Relaxed structures: IrMoO5

Films of IrMoO5 with (010) faces were cut to different thicknesses. Each has the bulk's composition, and bare surfaces. Indices refer to the conventional cell of the ordered crystal (Amm2). The in-plane lattice was held at the bulk's, and all atoms relaxed.

The (010) surface of IrMoO5 (Amm2), 9.8 Å film, relaxed in PBE:
35
Lattice="3.775 0 0 0 12.4564 0 0 0 20.8726" pbc="T T F"
O 1.887 1.173 6.026
O 1.887 4.946 6.314
Mo 0 1.166 6.476
O 0 3.011 6.453
Ir 0 4.94 6.51
O 0 11.748 6.485
O 0 6.966 6.658
O 0 9.34 8.336
O 0 0.909 8.375
Mo 0 7.536 8.394
Ir 0 11.277 8.444
O 0 5.44 8.509
O 1.887 11.322 8.455
O 1.887 7.485 8.568
O 1.887 1.165 10.436
Mo 0 1.28 10.436
O 0 3.052 10.436
O 1.887 4.947 10.436
Ir 0 5.022 10.436
O 0 7.012 10.436
O 0 11.644 10.436
O 1.887 7.485 12.305
O 0 5.44 12.364
Ir 0 11.277 12.428
O 1.887 11.322 12.418
O 0 0.909 12.497
Mo 0 7.536 12.479
O 0 9.34 12.536
O 0 6.966 14.214
Mo 0 1.166 14.397
O 0 3.011 14.42
Ir 0 4.94 14.362
O 0 11.748 14.388
O 1.887 4.946 14.558
O 1.887 1.173 14.847
